Relaxed structures: InGaS2

Biaxial strain was applied to InGaS2 in the (0001) plane. Positive strain is tensile. The atoms and the rest of the lattice relaxed, so that the only stress is the imposed one.

InGaS2 (P63mc), -1.5% biaxial strain in the (0001) plane, relaxed in r2SCAN+D3(BJ) (VASP):
{"group": "P6_3mc", "cell": {"a": 3.656, "c": 16.13}, "sites": [["Ga", "2b", "1/3", "2/3", 0.1649], ["In", "2b", "1/3", "2/3", 0.3269], ["S", "2b", "1/3", "2/3", 0.6009], ["S", "2b", "1/3", "2/3", 0.9073]]}

InGaS2 (P63mc), -1.5% biaxial strain in the (0001) plane, relaxed in PBE+D3(BJ) (VASP):
{"group": "P6_3mc", "cell": {"a": 3.665, "c": 16.001}, "sites": [["Ga", "2b", "1/3", "2/3", 0.164], ["In", "2b", "1/3", "2/3", 0.3279], ["S", "2b", "1/3", "2/3", 0.5982], ["S", "2b", "1/3", "2/3", 0.91]]}

InGaS2 (P63mc), +1.5% biaxial strain in the (0001) plane, relaxed in r2SCAN+D3(BJ) (VASP):
{"group": "P6_3mc", "cell": {"a": 3.767, "c": 15.83}, "sites": [["Ga", "2b", "1/3", "2/3", 0.1634], ["In", "2b", "1/3", "2/3", 0.3288], ["S", "2b", "1/3", "2/3", 0.6014], ["S", "2b", "1/3", "2/3", 0.9064]]}

InGaS2 (P63mc), +1.5% biaxial strain in the (0001) plane, relaxed in PBE+D3(BJ) (VASP):
{"group": "P6_3mc", "cell": {"a": 3.777, "c": 15.732}, "sites": [["Ga", "2b", "1/3", "2/3", 0.1626], ["In", "2b", "1/3", "2/3", 0.3297], ["S", "2b", "1/3", "2/3", 0.5989], ["S", "2b", "1/3", "2/3", 0.9089]]}

InGaS2 (P63mc), +3% biaxial strain in the (0001) plane, relaxed in r2SCAN+D3(BJ) (VASP):
{"group": "P6_3mc", "cell": {"a": 3.823, "c": 15.702}, "sites": [["Ga", "2b", "1/3", "2/3", 0.1628], ["In", "2b", "1/3", "2/3", 0.3296], ["S", "2b", "1/3", "2/3", 0.6018], ["S", "2b", "1/3", "2/3", 0.9057]]}

InGaS2 (P63mc), +3% biaxial strain in the (0001) plane, relaxed in PBE+D3(BJ) (VASP):
{"group": "P6_3mc", "cell": {"a": 3.833, "c": 15.578}, "sites": [["Ga", "2b", "1/3", "2/3", 0.1618], ["In", "2b", "1/3", "2/3", 0.3307], ["S", "2b", "1/3", "2/3", 0.5991], ["S", "2b", "1/3", "2/3", 0.9084]]}

InGaS2 (P63mc), +3% biaxial strain in the (0001) plane, other dimensions held, relaxed in r2SCAN+D3(BJ) (VASP):
{"group": "P6_3mc", "cell": {"a": 3.823, "c": 15.978}, "sites": [["Ga", "2b", "1/3", "2/3", 0.1641], ["In", "2b", "1/3", "2/3", 0.3285], ["S", "2b", "1/3", "2/3", 0.6038], ["S", "2b", "1/3", "2/3", 0.9035]]}

InGaS2 (P63mc), +3% biaxial strain in the (0001) plane, other dimensions held, relaxed in PBE+D3(BJ) (VASP):
{"group": "P6_3mc", "cell": {"a": 3.833, "c": 15.874}, "sites": [["Ga", "2b", "1/3", "2/3", 0.1632], ["In", "2b", "1/3", "2/3", 0.3294], ["S", "2b", "1/3", "2/3", 0.6013], ["S", "2b", "1/3", "2/3", 0.9061]]}
